Relaxed structures: Al2NP

In Al2NP, one P atom in 7 was replaced by Si, S or Ge. All runs used one cell of 28 atoms, in which the atoms and the lattice relaxed.

Si substituting for P in Al2NP (R3m), 1 in 7, relaxed in PBEsol (VASP):
{"group": "R3", "cell": {"a": 8.991, "c": 17.796}, "sites": [["Al", "3a", 0, 0, 0.447], ["Al", "3a", 0, 0, 0.9112], ["Al", "9b", 0.0479, 0.2393, 0.1075], ["Al", "9b", 0.0533, 0.2437, 0.58], ["Al", "9b", 0.144, 0.7159, 0.4406], ["Al", "9b", 0.1442, 0.7123, 0.9071], ["N", "3a", 0, 0, 0.8038], ["N", "9b", 0.0487, 0.2417, 0.4732], ["N", "9b", 0.1411, 0.7145, 0.8008], ["P", "9b", 0.0553, 0.2413, 0.9748], ["P", "9b", 0.1447, 0.7203, 0.3076], ["Si", "3a", 0, 0, 0.313]]}

S substituting for P in Al2NP (R3m), 1 in 7, relaxed in PBEsol (VASP):
{"group": "R3", "cell": {"a": 9.078, "c": 17.422}, "sites": [["Al", "3a", 0, 0, 0.1276], ["Al", "3a", 0, 0, 0.6588], ["Al", "9b", 0.0465, 0.8092, 0.7968], ["Al", "9b", 0.0478, 0.8063, 0.3255], ["Al", "9b", 0.143, 0.4282, 0.1302], ["Al", "9b", 0.1459, 0.4273, 0.6595], ["N", "3a", 0, 0, 0.768], ["N", "9b", 0.0476, 0.812, 0.4338], ["N", "9b", 0.1456, 0.431, 0.769], ["P", "9b", 0.0525, 0.8128, 0.9309], ["P", "9b", 0.1419, 0.4271, 0.2644], ["S", "3a", 0, 0, 0.2651]]}

Ge substituting for P in Al2NP (R3m), 1 in 7, relaxed in PBEsol (VASP):
{"group": "R3", "cell": {"a": 9.001, "c": 17.807}, "sites": [["Al", "3a", 0, 0, 0.1232], ["Al", "3a", 0, 0, 0.6607], ["Al", "9b", 0.0463, 0.8094, 0.3311], ["Al", "9b", 0.0493, 0.8107, 0.7977], ["Al", "9b", 0.1419, 0.4274, 0.1305], ["Al", "9b", 0.1427, 0.4227, 0.6582], ["Ge", "3a", 0, 0, 0.2572], ["N", "3a", 0, 0, 0.7679], ["N", "9b", 0.0478, 0.8078, 0.4372], ["N", "9b", 0.1403, 0.425, 0.7649], ["P", "9b", 0.0537, 0.8117, 0.9307], ["P", "9b", 0.1474, 0.4261, 0.2634]]}
